Relaxed structures: NaBr

Hydrostatic pressure was applied to NaBr. The atoms and the lattice relaxed at each pressure.

NaBr (Fm-3m), at 1.5 GPa, relaxed in r2SCAN (VASP):
{"group": "Fm-3m", "cell": {"a": 5.817}, "sites": [["Br", "4b", 0, 0, 0.5], ["Na", "4a", 0, 0, 0]]}

NaBr (Fm-3m), at 3 GPa, relaxed in r2SCAN (VASP):
{"group": "Fm-3m", "cell": {"a": 5.729}, "sites": [["Br", "4b", 0, 0, 0.5], ["Na", "4a", 0, 0, 0]]}

NaBr (Fm-3m), at 4.5 GPa, relaxed in r2SCAN (VASP):
{"group": "Fm-3m", "cell": {"a": 5.658}, "sites": [["Br", "4b", 0, 0, 0.5], ["Na", "4a", 0, 0, 0]]}

NaBr (Fm-3m), at 4.5 GPa, relaxed in PBEsol (Quantum ESPRESSO):
{"group": "Fm-3m", "cell": {"a": 5.64}, "sites": [["Br", "4b", 0, 0, 0.5], ["Na", "4a", 0, 0, 0]]}
